Relaxed structures: Pb5SSe4

In Pb5SSe4, every Pb atom was replaced by Ge or Sn. Each began in the structure of Pb5SSe4, and the atoms and the lattice relaxed within its symmetry.

Pb5SSe4 (C2/m), relaxed in AM05 (VASP):
{"group": "C2/m", "cell": {"a": 14.242, "b": 4.294, "c": 10.52, "beta": 119.49}, "sites": [["Pb", "2b", 0, 0.5, 0], ["Pb", "4i", 0.0961, 0, 0.4034], ["Pb", "4i", 0.1976, 0.5, 0.794], ["S", "2d", 0, 0.5, 0.5], ["Se", "4i", 0.1024, 0, 0.902], ["Se", "4i", 0.1981, 0.5, 0.3027]]}

Pb5SSe4 (C2/m), relaxed in GAM (VASP):
{"group": "C2/m", "cell": {"a": 14.845, "b": 4.476, "c": 10.969, "beta": 119.5}, "sites": [["Pb", "2b", 0, 0.5, 0], ["Pb", "4i", 0.0968, 0, 0.4044], ["Pb", "4i", 0.1969, 0.5, 0.7942], ["S", "2d", 0, 0.5, 0.5], ["Se", "4i", 0.1018, 0, 0.901], ["Se", "4i", 0.1987, 0.5, 0.3026]]}

Pb5SSe4 (C2/m), relaxed in r2SCAN+rVV10 (our DFT code):
{"group": "C2/m", "cell": {"a": 14.303, "b": 4.314, "c": 10.565, "beta": 119.48}, "sites": [["Pb", "2b", 0, 0.5, 0], ["Pb", "4i", 0.0963, 0, 0.4034], ["Pb", "4i", 0.1977, 0.5, 0.7943], ["S", "2d", 0, 0.5, 0.5], ["Se", "4i", 0.1024, 0, 0.902], ["Se", "4i", 0.1981, 0.5, 0.3027]]}

Pb5SSe4 (C2/m), relaxed in HSE12s (our DFT code):
{"group": "C2/m", "cell": {"a": 14.361, "b": 4.329, "c": 10.609, "beta": 119.5}, "sites": [["Pb", "2b", 0, 0.5, 0], ["Pb", "4i", 0.0966, 0, 0.4037], ["Pb", "4i", 0.1976, 0.5, 0.7946], ["S", "2d", 0, 0.5, 0.5], ["Se", "4i", 0.1022, 0, 0.9018], ["Se", "4i", 0.1983, 0.5, 0.3026]]}

Pb5SSe4 (C2/m), relaxed in LDA (CP2K):
{"group": "C2/m", "cell": {"a": 13.987, "b": 4.218, "c": 10.33, "beta": 119.48}, "sites": [["Pb", "2b", 0, 0.5, 0], ["Pb", "4i", 0.0962, 0, 0.4033], ["Pb", "4i", 0.1977, 0.5, 0.7941], ["S", "2d", 0, 0.5, 0.5], ["Se", "4i", 0.1024, 0, 0.9021], ["Se", "4i", 0.198, 0.5, 0.3027]]}

Ge5SSe4 (C2/m), unstable to distortion according to a learned potential, relaxed in PBEsol (our DFT code):
{"group": "C2/m", "cell": {"a": 12.935, "b": 3.903, "c": 9.556, "beta": 119.49}, "sites": [["Ge", "2b", 0, 0.5, 0], ["Ge", "4i", 0.0964, 0, 0.4042], ["Ge", "4i", 0.1969, 0.5, 0.7936], ["S", "2d", 0, 0.5, 0.5], ["Se", "4i", 0.1023, 0, 0.9019], ["Se", "4i", 0.1979, 0.5, 0.3026]]}

Ge5SSe4 (C2/m), unstable to distortion according to a learned potential, relaxed in AM05 (VASP):
{"group": "C2/m", "cell": {"a": 12.955, "b": 3.909, "c": 9.569, "beta": 119.48}, "sites": [["Ge", "2b", 0, 0.5, 0], ["Ge", "4i", 0.0964, 0, 0.4042], ["Ge", "4i", 0.1969, 0.5, 0.7936], ["S", "2d", 0, 0.5, 0.5], ["Se", "4i", 0.1022, 0, 0.9019], ["Se", "4i", 0.1979, 0.5, 0.3026]]}

Ge5SSe4 (C2/m), unstable to distortion according to a learned potential, relaxed in HSE06 (our DFT code):
{"group": "C2/m", "cell": {"a": 13.073, "b": 3.95, "c": 9.658, "beta": 119.44}, "sites": [["Ge", "2b", 0, 0.5, 0], ["Ge", "4i", 0.0974, 0, 0.405], ["Ge", "4i", 0.1967, 0.5, 0.7945], ["S", "2d", 0, 0.5, 0.5], ["Se", "4i", 0.1023, 0, 0.9021], ["Se", "4i", 0.1982, 0.5, 0.3027]]}

Ge5SSe4 (C2/m), unstable to distortion according to a learned potential, relaxed in HSE12s (our DFT code):
{"group": "C2/m", "cell": {"a": 13.058, "b": 3.948, "c": 9.651, "beta": 119.43}, "sites": [["Ge", "2b", 0, 0.5, 0], ["Ge", "4i", 0.0976, 0, 0.4053], ["Ge", "4i", 0.1967, 0.5, 0.7947], ["S", "2d", 0, 0.5, 0.5], ["Se", "4i", 0.1023, 0, 0.9022], ["Se", "4i", 0.1982, 0.5, 0.3027]]}

Ge5SSe4 (C2/m), unstable to distortion according to a learned potential, relaxed in LDA (CP2K):
{"group": "C2/m", "cell": {"a": 12.835, "b": 3.874, "c": 9.482, "beta": 119.49}, "sites": [["Ge", "2b", 0, 0.5, 0], ["Ge", "4i", 0.0964, 0, 0.4038], ["Ge", "4i", 0.197, 0.5, 0.7938], ["S", "2d", 0, 0.5, 0.5], ["Se", "4i", 0.1021, 0, 0.9015], ["Se", "4i", 0.198, 0.5, 0.3026]]}

Sn5SSe4 (C2/m), relaxed in AM05 (VASP):
{"group": "C2/m", "cell": {"a": 13.858, "b": 4.185, "c": 10.233, "beta": 119.42}, "sites": [["S", "2d", 0, 0.5, 0.5], ["Se", "4i", 0.1026, 0, 0.9023], ["Se", "4i", 0.1978, 0.5, 0.303], ["Sn", "2b", 0, 0.5, 0], ["Sn", "4i", 0.0961, 0, 0.404], ["Sn", "4i", 0.1974, 0.5, 0.7938]]}

Sn5SSe4 (C2/m), relaxed in GAM (VASP):
{"group": "C2/m", "cell": {"a": 14.532, "b": 4.381, "c": 10.743, "beta": 119.5}, "sites": [["S", "2d", 0, 0.5, 0.5], ["Se", "4i", 0.1022, 0, 0.9019], ["Se", "4i", 0.1989, 0.5, 0.3032], ["Sn", "2b", 0, 0.5, 0], ["Sn", "4i", 0.098, 0, 0.4061], ["Sn", "4i", 0.1962, 0.5, 0.7948]]}

Sn5SSe4 (C2/m), relaxed in r2SCAN+rVV10 (our DFT code):
{"group": "C2/m", "cell": {"a": 13.932, "b": 4.204, "c": 10.29, "beta": 119.46}, "sites": [["S", "2d", 0, 0.5, 0.5], ["Se", "4i", 0.1026, 0, 0.9024], ["Se", "4i", 0.1978, 0.5, 0.3029], ["Sn", "2b", 0, 0.5, 0], ["Sn", "4i", 0.0965, 0, 0.4041], ["Sn", "4i", 0.1975, 0.5, 0.7943]]}

Sn5SSe4 (C2/m), relaxed in HSE06 (our DFT code):
{"group": "C2/m", "cell": {"a": 14.004, "b": 4.224, "c": 10.347, "beta": 119.48}, "sites": [["S", "2d", 0, 0.5, 0.5], ["Se", "4i", 0.1026, 0, 0.9025], ["Se", "4i", 0.198, 0.5, 0.3029], ["Sn", "2b", 0, 0.5, 0], ["Sn", "4i", 0.0968, 0, 0.4045], ["Sn", "4i", 0.1974, 0.5, 0.7946]]}

Sn5SSe4 (C2/m), relaxed in HSE12s (our DFT code):
{"group": "C2/m", "cell": {"a": 13.988, "b": 4.22, "c": 10.335, "beta": 119.47}, "sites": [["S", "2d", 0, 0.5, 0.5], ["Se", "4i", 0.1026, 0, 0.9025], ["Se", "4i", 0.1981, 0.5, 0.3029], ["Sn", "2b", 0, 0.5, 0], ["Sn", "4i", 0.0969, 0, 0.4047], ["Sn", "4i", 0.1974, 0.5, 0.7948]]}

Sn5SSe4 (C2/m), relaxed in LDA (CP2K):
{"group": "C2/m", "cell": {"a": 13.728, "b": 4.145, "c": 10.136, "beta": 119.42}, "sites": [["S", "2d", 0, 0.5, 0.5], ["Se", "4i", 0.1024, 0, 0.9021], ["Se", "4i", 0.1978, 0.5, 0.3028], ["Sn", "2b", 0, 0.5, 0], ["Sn", "4i", 0.0963, 0, 0.4037], ["Sn", "4i", 0.1976, 0.5, 0.7941]]}

Sn5SSe4 (C2/m), held on the lattice of Pb5SSe4, relaxed in r2SCAN (our DFT code):
{"group": "C2/m", "cell": {"a": 14.39, "b": 4.34, "c": 10.63, "beta": 119.49}, "sites": [["S", "2d", 0, 0.5, 0.5], ["Se", "4i", 0.1028, 0, 0.9032], ["Se", "4i", 0.199, 0.5, 0.3036], ["Sn", "2b", 0, 0.5, 0], ["Sn", "4i", 0.0989, 0, 0.4075], ["Sn", "4i", 0.197, 0.5, 0.7965]]}

Sn5SSe4 (C2/m), held on the lattice of Pb5SSe4, relaxed in PBEsol (our DFT code):
{"group": "C2/m", "cell": {"a": 14.216, "b": 4.287, "c": 10.5, "beta": 119.49}, "sites": [["S", "2d", 0, 0.5, 0.5], ["Se", "4i", 0.1022, 0, 0.902], ["Se", "4i", 0.1983, 0.5, 0.3028], ["Sn", "2b", 0, 0.5, 0], ["Sn", "4i", 0.097, 0, 0.4047], ["Sn", "4i", 0.1971, 0.5, 0.7945]]}

Sn5SSe4 (C2/m), held on the lattice of Pb5SSe4, relaxed in AM05 (VASP):
{"group": "C2/m", "cell": {"a": 14.242, "b": 4.294, "c": 10.52, "beta": 119.49}, "sites": [["S", "2d", 0, 0.5, 0.5], ["Se", "4i", 0.1021, 0, 0.9019], ["Se", "4i", 0.1984, 0.5, 0.3028], ["Sn", "2b", 0, 0.5, 0], ["Sn", "4i", 0.0973, 0, 0.405], ["Sn", "4i", 0.1969, 0.5, 0.7947]]}

Sn5SSe4 (C2/m), held on the lattice of Pb5SSe4, relaxed in GAM (VASP):
{"group": "C2/m", "cell": {"a": 14.846, "b": 4.476, "c": 10.969, "beta": 119.5}, "sites": [["S", "2d", 0, 0.5, 0.5], ["Se", "4i", 0.1055, 0, 0.9137], ["Se", "4i", 0.2045, 0.5, 0.3067], ["Sn", "2b", 0, 0.5, 0], ["Sn", "4i", 0.101, 0, 0.425], ["Sn", "4i", 0.2072, 0.5, 0.8097]]}

Sn5SSe4 (C2/m), held on the lattice of Pb5SSe4, relaxed in HSE06 (our DFT code):
{"group": "C2/m", "cell": {"a": 14.377, "b": 4.335, "c": 10.62, "beta": 119.5}, "sites": [["S", "2d", 0, 0.5, 0.5], ["Se", "4i", 0.1032, 0, 0.9041], ["Se", "4i", 0.1992, 0.5, 0.3039], ["Sn", "2b", 0, 0.5, 0], ["Sn", "4i", 0.0992, 0, 0.4086], ["Sn", "4i", 0.1972, 0.5, 0.7972]]}

Sn5SSe4 (C2/m), held on the lattice of Pb5SSe4, relaxed in HSE12s (our DFT code):
{"group": "C2/m", "cell": {"a": 14.36, "b": 4.33, "c": 10.607, "beta": 119.49}, "sites": [["S", "2d", 0, 0.5, 0.5], ["Se", "4i", 0.103, 0, 0.9038], ["Se", "4i", 0.1992, 0.5, 0.3038], ["Sn", "2b", 0, 0.5, 0], ["Sn", "4i", 0.0991, 0, 0.4084], ["Sn", "4i", 0.1972, 0.5, 0.7971]]}

Sn5SSe4 (C2/m), held on the lattice of Pb5SSe4, relaxed in LDA (CP2K):
{"group": "C2/m", "cell": {"a": 13.988, "b": 4.218, "c": 10.331, "beta": 119.48}, "sites": [["S", "2d", 0, 0.5, 0.5], ["Se", "4i", 0.1022, 0, 0.9019], ["Se", "4i", 0.1982, 0.5, 0.3027], ["Sn", "2b", 0, 0.5, 0], ["Sn", "4i", 0.0968, 0, 0.4042], ["Sn", "4i", 0.1975, 0.5, 0.7946]]}
